Relaxed structures: AgInSe2

In AgInSe2, one In atom in 8 was replaced by Na or Nb. All runs used one cell of 32 atoms, in which the atoms and the lattice relaxed.

AgInSe2 (I-42d), relaxed in r2SCAN+rVV10:
{"group": "I-42d", "cell": {"a": 6.121, "c": 11.785}, "sites": [["Ag", "4a", 0, 0, 0], ["In", "4b", 0, 0, 0.5], ["Se", "8d", 0.2444, 0.25, 0.625]]}

AgInSe2 (I-42d), relaxed in PBE0:
{"group": "I-42d", "cell": {"a": 6.164, "c": 11.881}, "sites": [["Ag", "4a", 0, 0, 0], ["In", "4b", 0, 0, 0.5], ["Se", "8d", 0.2402, 0.25, 0.625]]}

Na substituting for In in AgInSe2 (I-42d), 1 in 8, relaxed in r2SCAN:
{"group": "I-4", "cell": {"a": 8.607, "c": 24.296}, "sites": [["Ag", "4e", 0, 0, 0.258], ["Ag", "4f", 0, 0.5, 0.5036], ["Ag", "8g", 0.2453, 0.7509, 0.8736], ["In", "2a", 0, 0, 0], ["In", "2c", 0, 0.5, 0.25], ["In", "2d", 0, 0.5, 0.75], ["In", "8g", 0.2383, 0.2528, 0.8748], ["Na", "2b", 0, 0, 0.5], ["Se", "8g", 0.0003, 0.2597, 0.5677], ["Se", "8g", 0.0003, 0.756, 0.8079], ["Se", "8g", 0.0038, 0.7517, 0.0624], ["Se", "8g", 0.0057, 0.2584, 0.3151]]}

Na substituting for In in AgInSe2 (I-42d), 1 in 8, relaxed in PBEsol:
{"group": "I-4", "cell": {"a": 8.498, "c": 24.224}, "sites": [["Ag", "4e", 0, 0, 0.2576], ["Ag", "4f", 0, 0.5, 0.5026], ["Ag", "8g", 0.2445, 0.752, 0.8736], ["In", "2a", 0, 0, 0], ["In", "2c", 0, 0.5, 0.25], ["In", "2d", 0, 0.5, 0.75], ["In", "8g", 0.2385, 0.2536, 0.8749], ["Na", "2b", 0, 0, 0.5], ["Se", "8g", 0.0009, 0.7484, 0.0625], ["Se", "8g", 0.002, 0.2551, 0.3153], ["Se", "8g", 0.0031, 0.7591, 0.808], ["Se", "8g", 0.0039, 0.2626, 0.5674]]}

Na substituting for In in AgInSe2 (I-42d), 1 in 8, relaxed in r2SCAN+rVV10:
{"group": "I-4", "cell": {"a": 8.548, "c": 24.191}, "sites": [["Ag", "4e", 0, 0, 0.259], ["Ag", "4f", 0, 0.5, 0.5031], ["Ag", "8g", 0.2441, 0.7511, 0.8734], ["In", "2a", 0, 0, 0], ["In", "2c", 0, 0.5, 0.25], ["In", "2d", 0, 0.5, 0.75], ["In", "8g", 0.2378, 0.253, 0.875], ["Na", "2b", 0, 0, 0.5], ["Se", "8g", 0.0004, 0.7574, 0.8076], ["Se", "8g", 0.0013, 0.2594, 0.5674], ["Se", "8g", 0.0029, 0.7511, 0.0624], ["Se", "8g", 0.0051, 0.2586, 0.3155]]}

Nb substituting for In in AgInSe2 (I-42d), 1 in 8, spin-polarized, relaxed in r2SCAN:
{"group": "I-4", "cell": {"a": 8.678, "c": 23.769}, "sites": [["Ag", "4e", 0, 0, 0.2496], ["Ag", "4f", 0, 0.5, 0.5001], ["Ag", "8g", 0.2432, 0.2464, 0.6232], ["In", "2a", 0, 0, 0], ["In", "2c", 0, 0.5, 0.25], ["In", "2d", 0, 0.5, 0.75], ["In", "8g", 0.2476, 0.2482, 0.8745], ["Nb", "2b", 0, 0, 0.5], ["Se", "8g", 0.0013, 0.7533, 0.0626], ["Se", "8g", 0.0015, 0.7462, 0.8131], ["Se", "8g", 0.0042, 0.2529, 0.3125], ["Se", "8g", 0.0085, 0.7591, 0.5601]]}

Nb substituting for In in AgInSe2 (I-42d), 1 in 8, spin-polarized, relaxed in PBEsol:
{"group": "I-4", "cell": {"a": 8.542, "c": 23.822}, "sites": [["Ag", "4e", 0, 0, 0.2484], ["Ag", "4f", 0, 0.5, 0.5007], ["Ag", "8g", 0.2441, 0.2447, 0.6231], ["In", "2a", 0, 0, 0], ["In", "2c", 0, 0.5, 0.25], ["In", "2d", 0, 0.5, 0.75], ["In", "8g", 0.2481, 0.2483, 0.8744], ["Nb", "2b", 0, 0, 0.5], ["Se", "8g", 0.0008, 0.2481, 0.312], ["Se", "8g", 0.0017, 0.2506, 0.0623], ["Se", "8g", 0.0042, 0.7597, 0.5593], ["Se", "8g", 0.0062, 0.7486, 0.8137]]}

Nb substituting for In in AgInSe2 (I-42d), 1 in 8, spin-polarized, relaxed in r2SCAN+rVV10:
{"group": "I-4", "cell": {"a": 8.628, "c": 23.628}, "sites": [["Ag", "4e", 0, 0, 0.2497], ["Ag", "4f", 0, 0.5, 0.5003], ["Ag", "8g", 0.2421, 0.2457, 0.6228], ["In", "2a", 0, 0, 0], ["In", "2c", 0, 0.5, 0.25], ["In", "2d", 0, 0.5, 0.75], ["In", "8g", 0.2468, 0.2476, 0.8742], ["Nb", "2b", 0, 0, 0.5], ["Se", "8g", 0.0006, 0.7526, 0.0627], ["Se", "8g", 0.0034, 0.7469, 0.8131], ["Se", "8g", 0.0037, 0.2523, 0.3125], ["Se", "8g", 0.009, 0.7581, 0.5601]]}

Nb substituting for In in AgInSe2 (I-42d), 1 in 8, spin-polarized, relaxed in PBE0:
{"group": "I-4", "cell": {"a": 8.705, "c": 23.717}, "sites": [["Ag", "4e", 0, 0, 0.2506], ["Ag", "4f", 0, 0.5, 0.0004], ["Ag", "8g", 0.2422, 0.248, 0.6232], ["In", "2a", 0, 0, 0], ["In", "2c", 0, 0.5, 0.25], ["In", "2d", 0, 0.5, 0.75], ["In", "8g", 0.247, 0.2493, 0.8746], ["Nb", "2b", 0, 0, 0.5], ["Se", "8g", 0.001, 0.2546, 0.8124], ["Se", "8g", 0.0031, 0.7557, 0.063], ["Se", "8g", 0.0057, 0.2554, 0.3129], ["Se", "8g", 0.0107, 0.757, 0.5604]]}
